Relaxed structures: ZnS

In ZnS, a fraction x of the Zn atoms was replaced by Cd. Every composition used one cell of 8 atoms with 4 of these sites, and the atoms and the lattice relaxed.

ZnS (F-43m), relaxed in AM05 (SIESTA):
{"group": "F-43m", "cell": {"a": 5.413}, "sites": [["S", "4c", 0.25, 0.25, 0.25], ["Zn", "4a", 0, 0, 0]]}

Zn3CdS4 (P-43m), relaxed in PBEsol (Quantum ESPRESSO):
{"group": "P-43m", "cell": {"a": 5.47}, "sites": [["Cd", "1a", 0, 0, 0], ["S", "4e", 0.2626, 0.2626, 0.2626], ["Zn", "3c", 0, 0.5, 0.5]]}

ZnCdS2 (P-4m2), relaxed in AM05 (SIESTA):
{"group": "P-4m2", "cell": {"a": 3.968, "c": 5.697}, "sites": [["Cd", "1a", 0, 0, 0], ["S", "2g", 0, 0.5, 0.7264], ["Zn", "1c", 0.5, 0.5, 0.5]]}
